Relaxed structures: HfZrSe2Te2

In a sheet of HfZrSe2Te2, a fraction x of the Zr atoms was replaced by Mo. Every composition used one cell of 12 atoms with 2 of these sites, and the atoms and the in-plane lattice relaxed.

A sheet of HfZrSe2Te2, relaxed in PBEsol (GPAW):
12
Lattice="6.5889 3.8019 0 -6.5889 3.8019 0 0 0 16.4108" pbc="T T F"
Se -1.123 1.901 6.527
Se -4.37 3.802 6.539
Se 2.219 3.802 6.539
Se -1.123 5.703 6.527
Zr 0 0 8.009
Hf -3.292 1.901 8.024
Zr 0 3.802 8.009
Hf -3.292 5.703 8.024
Te 1.104 1.901 9.89
Te -2.202 3.802 9.89
Te 4.387 3.802 9.89
Te 1.104 5.703 9.89

A sheet of Hf2ZrMoSe4Te4, spin-polarized, relaxed in PBEsol (GPAW):
12
Lattice="6.3696 3.6683 0 -6.3696 3.6683 0 0 0 16.3718" pbc="T T F"
Se -4.229 3.668 6.427
Se -1.031 1.919 6.485
Se 2.039 3.668 6.494
Se -1.031 5.418 6.485
Hf 3.191 1.841 7.962
Zr 6.362 3.668 7.962
Hf 3.191 5.495 7.962
Mo -0.006 3.668 8.116
Te 1.056 1.864 9.89
Te -2.095 3.668 9.886
Te 4.238 3.668 9.93
Te 1.056 5.473 9.89

A sheet of HfMoSe2Te2, relaxed in PBEsol (GPAW):
12
Lattice="6.1106 3.5546 0 -6.1106 3.5546 0 0 0 16.3505" pbc="T T F"
Se -4.137 3.555 6.391
Se 1.974 3.555 6.391
Se -0.922 1.777 6.46
Se -0.922 5.332 6.46
Hf -3.054 1.777 7.939
Hf 3.056 1.777 7.939
Mo -0.034 3.555 8.063
Mo 6.076 3.555 8.063
Te 1.001 1.777 9.883
Te -2.02 3.555 9.948
Te 4.091 3.555 9.948
Te 1.001 5.332 9.883
